Relaxed structures: CrRh2

Biaxial strain was applied to CrRh2 in the (11-20) plane. Positive strain is tensile. The atoms and the rest of the lattice relaxed, so that the only stress is the imposed one.

CrRh2 (P63/mmc), relaxed in LDA (VASP):
{"group": "P6_3/mmc", "cell": {"a": 2.621, "c": 12.639}, "sites": [["Cr", "2b", 0, 0, 0.25], ["Rh", "4f", "1/3", "2/3", 0.0933]]}

CrRh2 (P63/mmc), relaxed in SCAN+rVV10 (VASP):
{"group": "P6_3/mmc", "cell": {"a": 2.636, "c": 12.728}, "sites": [["Cr", "2b", 0, 0, 0.25], ["Rh", "4f", "1/3", "2/3", 0.0933]]}

CrRh2 (P63/mmc), relaxed in HSE06 (our DFT code):
{"group": "P6_3/mmc", "cell": {"a": 2.63, "c": 12.799}, "sites": [["Cr", "2b", 0, 0, 0.25], ["Rh", "4f", "1/3", "2/3", 0.0944]]}

CrRh2 (P63/mmc), -1% biaxial strain in the (11-20) plane, relaxed in r2SCAN (our DFT code):
{"group": "Cmcm", "cell": {"a": 2.668, "b": 4.547, "c": 12.69}, "sites": [["Cr", "4c", 0, 0.0029, 0.25], ["Rh", "8f", 0, 0.332, 0.5932]]}

CrRh2 (P63/mmc), -1% biaxial strain in the (11-20) plane, relaxed in PBEsol (our DFT code):
{"group": "Cmcm", "cell": {"a": 2.656, "b": 4.527, "c": 12.612}, "sites": [["Cr", "4c", 0, 0.0029, 0.25], ["Rh", "8f", 0, 0.332, 0.5927]]}

CrRh2 (P63/mmc), -1% biaxial strain in the (11-20) plane, relaxed in LDA (VASP):
{"group": "Cmcm", "cell": {"a": 2.637, "b": 4.495, "c": 12.513}, "sites": [["Cr", "4c", 0, 0.0028, 0.25], ["Rh", "8f", 0, 0.332, 0.5929]]}

CrRh2 (P63/mmc), -1% biaxial strain in the (11-20) plane, relaxed in SCAN+rVV10 (VASP):
{"group": "Cmcm", "cell": {"a": 2.652, "b": 4.52, "c": 12.6}, "sites": [["Cr", "4c", 0, 0.0057, 0.25], ["Rh", "8f", 0, 0.3288, 0.5929]]}

CrRh2 (P63/mmc), -1% biaxial strain in the (11-20) plane, relaxed in HSE06 (our DFT code):
{"group": "Cmcm", "cell": {"a": 2.645, "b": 4.51, "c": 12.67}, "sites": [["Cr", "4c", 0, 0.0031, 0.25], ["Rh", "8f", 0, 0.3315, 0.5939]]}

CrRh2 (P63/mmc), +1% biaxial strain in the (11-20) plane, relaxed in r2SCAN (our DFT code):
{"group": "Cmcm", "cell": {"a": 2.638, "b": 4.639, "c": 12.946}, "sites": [["Cr", "4c", 0, 0.0026, 0.25], ["Rh", "8f", 0, 0.3346, 0.0943]]}

CrRh2 (P63/mmc), +1% biaxial strain in the (11-20) plane, relaxed in PBEsol (our DFT code):
{"group": "Cmcm", "cell": {"a": 2.626, "b": 4.619, "c": 12.867}, "sites": [["Cr", "4c", 0, 0.0025, 0.25], ["Rh", "8f", 0, 0.3345, 0.0936]]}

CrRh2 (P63/mmc), +1% biaxial strain in the (11-20) plane, relaxed in LDA (VASP):
{"group": "Cmcm", "cell": {"a": 2.607, "b": 4.586, "c": 12.766}, "sites": [["Cr", "4c", 0, 0.0024, 0.25], ["Rh", "8f", 0, 0.3344, 0.0938]]}

CrRh2 (P63/mmc), +1% biaxial strain in the (11-20) plane, relaxed in SCAN+rVV10 (VASP):
{"group": "Cmcm", "cell": {"a": 2.621, "b": 4.611, "c": 12.855}, "sites": [["Cr", "4c", 0, 0.0049, 0.25], ["Rh", "8f", 0, 0.3369, 0.0939]]}

CrRh2 (P63/mmc), +1% biaxial strain in the (11-20) plane, relaxed in HSE06 (our DFT code):
{"group": "Cmcm", "cell": {"a": 2.617, "b": 4.601, "c": 12.926}, "sites": [["Cr", "4c", 0, 0.0028, 0.25], ["Rh", "8f", 0, 0.3351, 0.095]]}

CrRh2 (P63/mmc), +2% biaxial strain in the (11-20) plane, relaxed in r2SCAN (our DFT code):
{"group": "Cmcm", "cell": {"a": 2.626, "b": 4.685, "c": 13.075}, "sites": [["Cr", "4c", 0, 0.0051, 0.25], ["Rh", "8f", 0, 0.3359, 0.0949]]}

CrRh2 (P63/mmc), +2% biaxial strain in the (11-20) plane, relaxed in PBEsol (our DFT code):
{"group": "Cmcm", "cell": {"a": 2.614, "b": 4.664, "c": 12.995}, "sites": [["Cr", "4c", 0, 0.0047, 0.25], ["Rh", "8f", 0, 0.3355, 0.0942]]}

CrRh2 (P63/mmc), +2% biaxial strain in the (11-20) plane, relaxed in LDA (VASP):
{"group": "Cmcm", "cell": {"a": 2.594, "b": 4.631, "c": 12.892}, "sites": [["Cr", "4c", 0, 0.0046, 0.25], ["Rh", "8f", 0, 0.3354, 0.0943]]}

CrRh2 (P63/mmc), +2% biaxial strain in the (11-20) plane, relaxed in r2SCAN+rVV10 (VASP):
{"group": "Cmcm", "cell": {"a": 2.62, "b": 4.676, "c": 13.045}, "sites": [["Cr", "4c", 0, 0.0053, 0.25], ["Rh", "8f", 0, 0.336, 0.0948]]}

CrRh2 (P63/mmc), +2% biaxial strain in the (11-20) plane, relaxed in SCAN+rVV10 (VASP):
{"group": "Cmcm", "cell": {"a": 2.611, "b": 4.657, "c": 12.982}, "sites": [["Cr", "4c", 0, 0.0018, 0.75], ["Rh", "8f", 0, 0.3278, 0.0952]]}

CrRh2 (P63/mmc), +2% biaxial strain in the (11-20) plane, relaxed in HSE06 (our DFT code):
{"group": "Cmcm", "cell": {"a": 2.604, "b": 4.647, "c": 13.054}, "sites": [["Cr", "4c", 0, 0.0061, 0.25], ["Rh", "8f", 0, 0.3373, 0.0956]]}

CrRh2 (P63/mmc), +2% biaxial strain in the (11-20) plane, other dimensions held, relaxed in r2SCAN (our DFT code):
{"group": "Cmcm", "cell": {"a": 2.652, "b": 4.685, "c": 13.075}, "sites": [["Cr", "4c", 0, 0.0033, 0.25], ["Rh", "8f", 0, 0.335, 0.0951]]}

CrRh2 (P63/mmc), +2% biaxial strain in the (11-20) plane, other dimensions held, relaxed in PBEsol (our DFT code):
{"group": "Cmcm", "cell": {"a": 2.64, "b": 4.664, "c": 12.995}, "sites": [["Cr", "4c", 0, 0.0031, 0.25], ["Rh", "8f", 0, 0.3348, 0.0943]]}

CrRh2 (P63/mmc), +2% biaxial strain in the (11-20) plane, other dimensions held, relaxed in LDA (VASP):
{"group": "Cmcm", "cell": {"a": 2.621, "b": 4.631, "c": 12.892}, "sites": [["Cr", "4c", 0, 0.003, 0.25], ["Rh", "8f", 0, 0.3347, 0.0945]]}

CrRh2 (P63/mmc), +2% biaxial strain in the (11-20) plane, other dimensions held, relaxed in SCAN+rVV10 (VASP):
{"group": "Cmcm", "cell": {"a": 2.636, "b": 4.657, "c": 12.982}, "sites": [["Cr", "4c", 0, 0.0023, 0.75], ["Rh", "8f", 0, 0.3284, 0.0954]]}

CrRh2 (P63/mmc), +2% biaxial strain in the (11-20) plane, other dimensions held, relaxed in HSE06 (our DFT code):
{"group": "Cmcm", "cell": {"a": 2.63, "b": 4.647, "c": 13.054}, "sites": [["Cr", "4c", 0, 0.0036, 0.25], ["Rh", "8f", 0, 0.3357, 0.0959]]}
